Relaxed structures: Pd6AuSn12

One point defect at a time was put into Pd6AuSn12: Au-on-Pd antisite; Sn vacancy (4-fold site); Au interstitial. The perfect cell has 38 atoms. Its lattice was held, and the atoms relaxed.

Pd6AuSn12 (R-3), relaxed in r2SCAN:
{"group": "R-3", "cell": {"a": 12.003, "c": 10.968}, "sites": [["Au", "3a", 0, 0, 0], ["Pd", "18f", 0.048, 0.2494, 0.6583], ["Sn", "18f", 0.0419, 0.2239, 0.4029], ["Sn", "18f", 0.0459, 0.232, 0.903]]}

Pd6AuSn12 (R-3), relaxed in PBEsol:
{"group": "R-3", "cell": {"a": 11.949, "c": 10.889}, "sites": [["Au", "3a", 0, 0, 0], ["Pd", "18f", 0.0477, 0.2504, 0.6575], ["Sn", "18f", 0.0412, 0.2224, 0.4015], ["Sn", "18f", 0.0461, 0.231, 0.9022]]}

A neutral Au-on-Pd antisite in Pd6AuSn12 (R-3), 38-atom cell, relaxed in r2SCAN:
38
Lattice="0 -6.9299 -7.3121 6.0015 -3.465 7.3121 -6.0015 -3.465 7.3121" pbc="T T T"
Sn -0.836 -4.624 -2.983
Sn -1.591 -8.814 -2.892
Sn 2.437 -7.364 -2.905
Sn -2.503 -6.553 -0.786
Sn 1.663 -5.032 -0.792
Sn 0.85 -9.258 -0.749
Pd -1.773 -9.044 -0.088
Pd 2.713 -7.434 -0.1
Au -0.919 -4.388 -0.108
Sn 3.505 -9.916 1.074
Sn -4.338 -8.476 1.076
Sn 0.889 -2.358 1.112
Sn -1.665 -8.858 2.588
Sn 2.486 -7.408 2.575
Sn -0.836 -4.498 2.639
Pd -3.301 -3.956 3.549
Pd -0.922 -11.258 3.568
Pd 4.203 -5.574 3.556
Pd 3.274 -9.895 3.75
Pd -4.201 -8.29 3.749
Au -0.003 -6.924 3.651
Pd 0.927 -2.592 3.773
Sn 0.819 -9.328 4.723
Sn -2.497 -6.441 4.728
Sn 1.663 -5.003 4.728
Sn -0.839 -11.463 6.248
Sn 4.333 -5.354 6.225
Sn -3.493 -3.932 6.231
Au -5.994 -3.469 7.314
Pd 0.904 -9.542 7.409
Pd -2.701 -6.421 7.414
Pd 1.8 -4.831 7.409
Sn -1.591 -8.818 8.084
Sn 2.357 -7.361 8.079
Sn -0.828 -4.613 8.075
Sn 0.836 -9.252 10.22
Sn -2.416 -6.498 10.223
Sn 1.588 -5.032 10.218

A neutral Au-on-Pd antisite in Pd6AuSn12 (R-3), 38-atom cell, relaxed in PBEsol:
38
Lattice="0 -6.8985 -7.2594 5.9743 -3.4493 7.2594 -5.9743 -3.4493 7.2594" pbc="T T T"
Sn -0.833 -4.622 -2.976
Sn -1.573 -8.769 -2.887
Sn 2.417 -7.321 -2.899
Sn -2.485 -6.53 -0.771
Sn 1.645 -5.013 -0.773
Sn 0.849 -9.201 -0.726
Pd -1.767 -9.012 -0.097
Pd 2.716 -7.395 -0.108
Au -0.924 -4.359 -0.113
Sn 3.505 -9.868 1.073
Sn -4.323 -8.45 1.076
Sn 0.879 -2.34 1.112
Sn 2.459 -7.378 2.548
Sn -1.652 -8.805 2.559
Sn -0.824 -4.48 2.618
Pd -0.926 -11.196 3.531
Pd 4.176 -5.565 3.524
Pd -3.278 -3.938 3.517
Au -0.006 -6.89 3.624
Pd 3.243 -9.855 3.728
Pd -4.177 -8.238 3.728
Pd 0.935 -2.589 3.757
Sn 0.805 -9.274 4.697
Sn -2.475 -6.408 4.703
Sn 1.651 -4.994 4.705
Sn -0.826 -11.424 6.19
Sn 4.32 -5.319 6.173
Sn -3.487 -3.916 6.181
Au -5.965 -3.454 7.262
Pd 0.905 -9.511 7.363
Pd -2.697 -6.395 7.369
Pd 1.798 -4.796 7.365
Sn -1.573 -8.772 8.011
Sn 2.334 -7.324 8.006
Sn -0.823 -4.603 8.001
Sn 0.827 -9.197 10.161
Sn -2.392 -6.477 10.166
Sn 1.568 -5.019 10.159

A neutral Sn vacancy (4-fold site) in Pd6AuSn12 (R-3), 38-atom cell, relaxed in r2SCAN:
37
Lattice="0 -6.9299 -7.3121 6.0015 -3.465 7.3121 -6.0015 -3.465 7.3121" pbc="T T T"
Sn -1.597 -8.866 -2.894
Sn 2.442 -7.354 -2.847
Sn -2.417 -6.444 -0.855
Sn 1.473 -5.006 -0.898
Sn 0.843 -9.23 -0.741
Pd -1.787 -9.01 -0.115
Au 5.988 -10.349 0.029
Pd 2.645 -7.372 -0.002
Pd -0.974 -4.337 0.021
Sn 3.46 -9.927 1.042
Sn -4.277 -8.386 0.993
Sn 0.809 -2.416 1.047
Sn -1.599 -8.878 2.551
Sn 2.724 -7.463 2.739
Sn -0.828 -4.527 2.657
Pd -0.9 -11.256 3.598
Au 0.089 -6.953 3.602
Pd 4.23 -5.453 3.576
Pd -3.319 -4.02 3.562
Pd 3.283 -9.978 3.725
Pd -4.079 -8.306 3.677
Pd 0.945 -2.585 3.746
Sn 0.868 -9.355 4.707
Sn -2.462 -6.465 4.714
Sn 1.701 -4.995 4.717
Sn 4.37 -5.448 6.246
Sn -0.916 -11.404 6.291
Sn -3.513 -3.943 6.251
Pd 0.831 -9.495 7.381
Pd -2.75 -6.418 7.381
Pd 1.776 -4.845 7.396
Sn -1.68 -8.79 8.076
Sn 2.372 -7.397 8.093
Sn -0.853 -4.609 8.065
Sn -2.437 -6.441 10.186
Sn 1.587 -5.081 10.192
Sn 0.795 -9.369 10.27

A neutral Sn vacancy (4-fold site) in Pd6AuSn12 (R-3), 38-atom cell, relaxed in PBEsol:
37
Lattice="0 -6.8985 -7.2594 5.9743 -3.4493 7.2594 -5.9743 -3.4493 7.2594" pbc="T T T"
Sn -1.586 -8.824 -2.889
Sn 2.422 -7.312 -2.838
Sn 1.453 -4.987 -0.881
Sn -2.391 -6.422 -0.839
Sn 0.832 -9.173 -0.721
Pd -1.793 -8.979 -0.125
Au 5.952 -10.307 0.026
Pd 2.639 -7.332 -0.004
Pd -0.979 -4.311 0.011
Sn 3.445 -9.883 1.04
Sn -4.267 -8.372 0.998
Sn 0.798 -2.394 1.051
Sn -1.583 -8.818 2.525
Sn -0.816 -4.516 2.63
Sn 2.721 -7.434 2.723
Pd 4.212 -5.425 3.539
Pd -3.294 -4.006 3.525
Pd -0.91 -11.194 3.563
Au 0.108 -6.92 3.572
Pd 3.261 -9.936 3.706
Pd -4.052 -8.253 3.664
Pd 0.943 -2.575 3.732
Sn 0.857 -9.311 4.679
Sn -2.418 -6.434 4.685
Sn 1.692 -4.973 4.692
Sn -0.909 -11.363 6.241
Sn 4.356 -5.417 6.19
Sn -3.516 -3.933 6.195
Pd 0.843 -9.469 7.338
Pd -2.752 -6.396 7.329
Pd 1.766 -4.817 7.352
Sn -1.654 -8.742 8.003
Sn 2.352 -7.359 8.019
Sn -0.853 -4.599 7.989
Sn -2.424 -6.408 10.119
Sn 1.562 -5.07 10.135
Sn 0.793 -9.322 10.209

A neutral Au interstitial in Pd6AuSn12 (R-3), 38-atom cell, relaxed in r2SCAN:
{"group": "R-3", "cell": {"a": 12.003, "c": 21.936}, "sites": [["Au", "3b", 0, 0, 0.5], ["Au", "6c", 0, 0, 0.1228], ["Pd", "18f", 0.0454, 0.249, 0.1711], ["Pd", "18f", 0.0515, 0.2572, 0.6705], ["Sn", "18f", 0.0388, 0.2251, 0.7965], ["Sn", "18f", 0.0427, 0.2214, 0.3005], ["Sn", "18f", 0.0433, 0.2109, 0.0471], ["Sn", "18f", 0.0476, 0.2327, 0.5484]]}

A neutral Au interstitial in Pd6AuSn12 (R-3), 38-atom cell, relaxed in PBEsol:
{"group": "R-3", "cell": {"a": 11.949, "c": 21.778}, "sites": [["Au", "3b", 0, 0, 0.5], ["Au", "6c", 0, 0, 0.1246], ["Pd", "18f", 0.0457, 0.2493, 0.1714], ["Pd", "18f", 0.0515, 0.2588, 0.6709], ["Sn", "18f", 0.0391, 0.2254, 0.7968], ["Sn", "18f", 0.0417, 0.2199, 0.3014], ["Sn", "18f", 0.0439, 0.2099, 0.0474], ["Sn", "18f", 0.0476, 0.232, 0.5487]]}
